Monoclinic W3Mo5N8 from first principles

This crystal was modelled from W3Mo5N8 (Cm; itself made from MoN by substitution) by rearranging the Mo and W atoms into a pattern of space group C2/m.

r2SCAN: meta-GGA DFT (VASP), gave the structure
PBE: plane-wave DFT (Quantum ESPRESSO), relaxed for itself
PET-OMAD-S: machine-learned potential, relaxed for itself

Computing times, on virtual CPUs of a shared server
Method | k-points | One run
r2SCAN (VASP) | 7×7×6 | not given
r2SCAN (GPAW) | 7×7×6 | 34 min on 8 CPUs
PBE (Quantum ESPRESSO) | 7×7×6 | not given
PET-OMAD-S | n/a | under 1 s on 1 CPU
One run is the wall time to compute the 16-atom cell from scratch, at fixed geometry with those k-points, plus any analysis of its bands, orbitals and charges, which differs between methods.

A machine-learned potential finds that this structure, once disturbed, distorts and gains at least 11 meV per atom. The density of states is a broadened average over interpolated bands, and can be 20% or more from the value at the Fermi level itself.

data_W3Mo5N8
_symmetry_space_group_name_H-M 'C2/m'
_symmetry_Int_Tables_number 12
_cell_length_a 9.86
_cell_length_b 5.69
_cell_length_c 5.729
_cell_angle_alpha 90
_cell_angle_beta 90.02
_cell_angle_gamma 90
loop_
_atom_site_label
_atom_site_fract_x
_atom_site_fract_y
_atom_site_fract_z
N1 0.0816 0.2518 0.2508
N2 0.3358 0 0.2495
N3 0.1654 0 0.7491
Mo1 0.25 0.25 0
Mo2 0 0 0
Mo3 0.25 0.25 0.5
W1 0 0.5 0.5
W2 0 0 0.5
W3 0 0.5 0

Method | Formation energy (eV/atom) | Volume per atom (Å³) | Bulk modulus (GPa) | Density of states within 0.4 eV of E_F (states/eV per atom)
r2SCAN | −0.428 | 10.04 | n/a | 0.42
PBE | −0.341 | 10.11 | n/a | 0.44
PET-OMAD-S | −0.542 | 9.85 | 356 | n/a

It has no band gap in r2SCAN, and the states at the Fermi level are mainly Mo d and W d.

At 0 K, PET-OMAD-S finds it unstable, with imaginary vibration at the zone centre (down to 158i cm⁻¹). In r2SCAN another ordering, of space group Cm, lies 29 meV/atom lower.